Relaxed structures: Al8As7Bi

In Al8As7Bi, one Al atom in 16 (site 4 of 6) was replaced by Si or Ga. All runs used one cell of 32 atoms, in which the atoms and the lattice relaxed.

Si substituting for Al (site 4 of 6) in Al8As7Bi (Pmm2), 1 in 16, relaxed in PBEsol (VASP):
32
Lattice="8.1333 0 0 0 8.1995 0 -4.0666 0 11.43" pbc="T T T"
Al 0 0 0.047
Al 0 4.1 0.245
Al 4.067 4.1 0.207
As 0 2.017 1.539
As 4.067 2.001 1.482
As 0 6.183 1.539
As 4.067 6.198 1.482
Al 2.058 2.031 2.903
Al 6.075 2.031 2.903
Al 2.058 6.169 2.903
Al 6.075 6.169 2.903
As 2.03 0 4.268
As 6.103 0 4.268
As 2.078 4.1 4.324
As 6.056 4.1 4.324
Al 0 0 5.641
Al 4.067 0 5.611
Al 0 4.1 5.749
Si 4.067 4.1 5.761
As 4.067 1.993 7.022
As 4.067 6.206 7.022
As 0 1.998 7.065
As 0 6.201 7.065
Al -2.038 1.905 8.452
Al 2.038 1.905 8.452
Al -2.038 6.294 8.452
Al 2.038 6.294 8.452
As -2.052 0 10.009
As 2.052 0 10.009
Bi -2.048 4.1 9.965
Bi 2.048 4.1 9.965
Al 0 0 11.423

Ga substituting for Al (site 4 of 6) in Al8As7Bi (Pmm2), 1 in 16, relaxed in PBEsol (VASP):
32
Lattice="8.1512 0 0 0 8.1575 0 -4.0756 0 11.4994" pbc="T T T"
Al 0 4.079 0.238
Al 4.076 4.079 0.238
As 0 1.983 1.516
As 4.076 1.981 1.513
As 0 6.174 1.516
As 4.076 6.177 1.513
Al 2.04 2.016 2.915
Al 6.111 2.016 2.915
Al 2.04 6.141 2.915
Al 6.111 6.141 2.915
As 2.037 0 4.314
As 6.114 0 4.314
As 2.038 4.079 4.309
As 6.113 4.079 4.309
Al 0 0 5.685
Al 4.076 0 5.682
Al 0 4.079 5.737
Ga 4.076 4.079 5.734
As 0 2.001 7.111
As 4.076 2.001 7.111
As 0 6.157 7.111
As 4.076 6.157 7.111
Al -2.038 1.911 8.512
Al 2.038 1.911 8.512
Al -2.038 6.247 8.512
Al 2.038 6.247 8.512
As -2.04 0 10.062
As 2.04 0 10.062
Bi -2.038 4.079 10.055
Bi 2.038 4.079 10.055
Al 0 0 11.492
Al 4.076 0 11.497
